Ti15Al6Bi2As (Fmmm)

This crystal was modelled from Ti5In2Bi (I4/mmm) by replacing 33.3% of the Bi by As in an ordered pattern, then replacing In by Al.

We optimised the atoms and lattice with plane-wave r2SCAN in our DFT code, keeping the symmetry. For comparison we relaxed it with the hybrid HSE06 (our DFT code), PBEsol (our DFT code) and the machine-learned potential PET-MAD-S 1.6.

Computing times, on virtual CPUs of a shared AMD EPYC server
Method | k-points | One run
r2SCAN (our DFT code) | 6×6×6 | 2.6 min on 2 CPUs
r2SCAN (VASP) | 6×6×6 | not given
PBEsol (our DFT code) | 6×6×6 | 2.1 min on 2 CPUs
OFR2 (VASP) | 6×6×6 | not given
r2SCAN+D3(BJ)+SOC (our DFT code) | 6×6×6 | 93 s on 8 CPUs
HSE06 (our DFT code) | 6×6×6 | 77 s on 16 CPUs
PET-MAD-S 1.6 | n/a | under 1 s on 1 CPU
One run is the wall time to compute the 24-atom cell from scratch, at fixed geometry with those k-points, plus any analysis of its bands, orbitals and charges, which differs between methods.

HSE06 tends to make a metal's bands too wide and its moments too large, so a GGA is often nearer to measurement. The density of states is a broadened average over interpolated bands, and can be 20% or more from the value at the Fermi level itself.

Orthorhombic, Fmmm (No. 69), with a = 5.710 Å, b = 16.547 Å, c = 17.129 Å
Ti 4a (0, 0, 0), 8i (0, 0, 0.3436), 32p (0.254, 0.1289, 0.0812), 16k (1/4, 0.1356, 1/4)
Al 8h (0, 0.2481, 0), 16m (0, 0.2508, 0.1641)
As 4b (0, 0, 1/2)
Bi 8i (0, 0, 0.1718)

Formation energy (eV/atom): r2SCAN gives −0.370, HSE06 gives −0.374, PBEsol gives −0.351, PET-MAD-S 1.6 gives −0.349
Volume per atom (Å³): r2SCAN gives 16.86, HSE06 gives 16.74, PBEsol gives 16.47, PET-MAD-S 1.6 gives 16.98
Bulk modulus (GPa): PBEsol gives 122, PET-MAD-S 1.6 gives 106
Density of states within 0.4 eV of E_F (states/eV per atom): r2SCAN gives 0.82, HSE06 gives 0.52, PBEsol gives 0.91
Shear modulus (GPa): PBEsol gives 66, PET-MAD-S 1.6 gives 49
Debye temperature from elasticity (K): PBEsol gives 442, PET-MAD-S 1.6 gives 384
Highest phonon at Γ (cm⁻¹): PBEsol gives 335, PET-MAD-S 1.6 gives 315

It has no band gap in r2SCAN, and the states at the Fermi level are mainly Ti d. It has none in HSE06 either.

At 0 K, PBEsol finds no imaginary vibration at the zone centre.